Monoclinic As2Sb2TeSe2 from first principles

This crystal was modelled from Bi2Sb2Te3 (R-3m) by replacing Bi by As, then replacing 66.7% of the Te by Se in an ordered pattern.

How was it computed?
We optimised the atoms and lattice with plane-wave rVV10 in our DFT code, keeping the symmetry.

Computing times, on virtual CPUs of a shared AMD EPYC server
Method | k-points | One run
rVV10 (our DFT code) | 7×4×2 | 72 s on 2 CPUs
mBEEF (VASP) | 7×4×2 | not given
HSE06 (our DFT code) | 7×4×2 | 1.9 min on 6 CPUs
One run is the wall time to compute the 14-atom cell from scratch, at fixed geometry with those k-points, plus any analysis of its bands, orbitals and charges, which differs between methods.

The geometry comes from the rVV10 functional, which tends to make lattice constants too large, by up to about 3%.

Where are the atoms?
The crystal is monoclinic (Pm). Its primitive cell in POSCAR format:
As2Sb2TeSe2
1.0
-2.0557 -3.5605 0
-6.1231 3.5352 0.0341
2.0966 -1.2105 -13.5411
Sb Se Te As
4 4 2 4
Direct
0 0.7192 0.158
0.5 0.2101 0.1353
0 0.2744 0.8464
0.5 0.7891 0.8419
0 0.9994 0.9931
0.5 0.0719 0.7237
0 0.576 0.7301
0 0.4163 0.2585
0.5 0.5031 0.9943
0.5 0.9382 0.2884
0 0.8463 0.5518
0.5 0.3541 0.556
0 0.1557 0.4643
0.5 0.6462 0.4582

What does the calculation predict?
Property | rVV10
Formation energy (eV/atom) | −0.094
Volume per atom (Å³) | 28.09

It has no band gap in rVV10. r2SCAN+rVV10 in the program VASP has no result, as its relaxation didn't settle in 14 steps.

What is known of its stability?
Its rVV10 energy of mixing from As2Sb2Te3 and As2Sb2Se3 in the R-3m structure is +14 meV/atom.